Computed properties of LiNbBr3 (P63/mmc)

This crystal was built from LiTaF3 (P63/mmc; itself made from LiVF3 by substitution) by replacing Ta by Nb, then replacing F by Br.

Structure relaxed by PBEsol in our DFT code. Relaxed separately: the machine-learned potential SevenNet-l3i5, r2SCAN (our DFT code) and revPBE (GPAW).

Computing times, on virtual CPUs of a shared Intel Xeon (Granite Rapids) server
Method | k-points | One run
PBEsol (our DFT code) | 5×5×4 | 32 s on 1 CPU
revPBE (GPAW) | 5×5×4 | not given
r2SCAN (our DFT code) | 5×5×4 | 22 s on 1 CPU
SevenNet-l3i5 | n/a | under 1 s on 1 CPU
One run is the wall time to compute the 10-atom cell from scratch, at fixed geometry with those k-points, plus any analysis of its bands, orbitals and charges, which differs between methods.

The cell's proportions changed by 71% as it relaxed. A machine-learned potential finds that this structure, once disturbed, distorts and gains at least 132 meV per atom. The density of states is a broadened average over interpolated bands, and can be 20% or more from the value at the Fermi level itself. PBEsol: This metal's phonons change too much with the k-mesh or smearing to give. The formation energy's elemental references include the Br2 molecule.

data_LiNbBr3
_symmetry_space_group_name_H-M 'P63/mmc'
_symmetry_Int_Tables_number 194
_cell_length_a 8.261
_cell_length_b 8.261
_cell_length_c 5.411
_cell_angle_alpha 90
_cell_angle_beta 90
_cell_angle_gamma 120
loop_
_atom_site_label
_atom_site_fract_x
_atom_site_fract_y
_atom_site_fract_z
Li1 0.3333 0.6667 0.25
Br1 0.162 0.324 0.25
Nb1 0 0 0

Property | PBEsol | SevenNet-l3i5 | r2SCAN | revPBE
Formation energy (eV/atom) | −0.923 | −0.901 | −1.049 | −0.816
Volume per atom (Å³) | 31.98 | 35.23 | 32.96 | 34.48
Bulk modulus (GPa) | n/a | 20 | n/a | n/a
Density of states at E_F (states/eV per atom) | 0.47 | n/a | 0.41 | 0.49

It has no band gap in PBEsol, and the states at the Fermi level are mainly Nb d. With 7×7×5 k-points in place of 5×5×4, PBEsol gives a density of states at E_F of 0.18 states/eV per atom.

At 0 K, PBEsol finds it unstable, with imaginary vibration at the zone centre (down to 273i cm⁻¹).